Relaxed structures: W2S3Se

Sheets with different numbers of (100) layers were taken from layered W2S3Se, stacked as in the bulk. Indices refer to the conventional cell of the ordered crystal (C2/m). On the hexagonal axes of the simpler crystal in which S and Se aren't told apart, (100) is of the type {0001}. Each sheet stands free in vacuum, and its atoms and in-plane lattice relaxed.

W2S3Se (C2/m), relaxed in PBE+D3(BJ) (VASP):
{"group": "C2/m", "cell": {"a": 25.272, "b": 3.185, "c": 5.512, "beta": 102.15}, "sites": [["S", "4i", 0.0583, 0, 0.7234], ["S", "4i", 0.0595, 0.5, 0.2238], ["S", "4i", 0.1854, 0, 0.8461], ["Se", "4i", 0.192, 0.5, 0.3511], ["W", "4i", 0.122, 0.5, 0.9483], ["W", "4i", 0.122, 0, 0.4539]]}

A sheet of W2S3Se (C2/m), 1 layer, relaxed in PBE+D3(BJ) (VASP):
6
Lattice="5.5199 0 0 0 3.1902 0 0 0 16.3007" pbc="T T F"
S 1.838 0 6.498
S 4.601 1.595 6.527
W 3.666 0 8.073
W 0.933 1.595 8.073
S 1.839 0 9.634
Se 4.601 1.595 9.81

A sheet of W2S3Se (C2/m), 2 layers, relaxed in PBE+D3(BJ) (VASP):
12
Lattice="5.5164 0 0 0 3.1872 0 0 0 22.4725" pbc="T T F"
S 1.838 0 6.486
S 4.599 1.594 6.517
W 3.663 0 8.064
W 0.935 1.594 8.061
S 1.836 0 9.628
Se 4.602 1.594 9.794
Se 3.569 0 12.679
S 0.819 1.594 12.845
W 1.72 0 14.411
W 4.509 1.594 14.409
S 3.573 0 15.956
S 0.818 1.594 15.986
